Computed properties of GaAl4P4Bi (R3m)

GaAl4P4Bi was derived from GaAl4P4Sb (R3m; itself made from AlP by substitution) by replacing Sb by Bi.

How was it computed?
The geometry is from r2SCAN (our DFT code, 500 eV cutoff) under symmetry constraints. Values from PBEsol (our DFT code) and the machine-learned potential PET-OMat-S follow a separate relaxation.

Computing times, on virtual CPUs of a shared AMD EPYC server
Method | k-points | One run
r2SCAN (our DFT code) | 9×9×9 | 2.6 min on 1 CPU
PBEsol (our DFT code) | 9×9×9 | 59 s on 1 CPU
TASK (VASP) | 9×9×9 | not given
HSE06 (our DFT code) | 9×9×9 | 68 s on 16 CPUs
PET-OMat-S | n/a | under 1 s on 1 CPU
One run is the wall time to compute the 10-atom cell from scratch, at fixed geometry with those k-points, plus any analysis of its bands, orbitals and charges, which differs between methods.

The formation energy's elemental references include orthorhombic P. The density of states is a broadened average over interpolated bands, and can be 20% or more from the value at the Fermi level itself.

What does the calculation predict?
Property | Method and value
Formation energy (eV/atom) | r2SCAN gives −0.468, PBEsol gives −0.333, PET-OMat-S gives −0.370
Volume per atom (Å³) | r2SCAN gives 22.44, PBEsol gives 22.22, PET-OMat-S gives 22.87
Bulk modulus (GPa) | PBEsol gives 72, PET-OMat-S gives 67
Density of states at E_F (states/eV per atom) | r2SCAN gives 0.08, PBEsol gives 0.11
Shear modulus (GPa) | PBEsol gives 32, PET-OMat-S gives 35

It has no band gap in r2SCAN. It has none in HSE06 either.

What is known of its stability?
At 0 K, PBEsol finds no imaginary vibration at the zone centre.

Where are the atoms?
The crystal is trigonal (R3m). Its primitive cell in POSCAR format:
GaAl4P4Bi
1.0
-1.9881 3.4435 0
1.9881 3.4435 0
1.9881 -1.1478 -16.3862
Al P Ga Bi
4 4 1 1
Direct
0.9857 0.0071 0.9786
0.8135 0.5932 0.2203
0.3997 0.8002 0.5995
0.193 0.4035 0.7894
0.5095 0.2452 0.2643
0.3032 0.8484 0.4548
0.0964 0.4518 0.6445
0.8898 0.0551 0.8346
0.6064 0.1968 0.4096
0.7029 0.6486 0.0543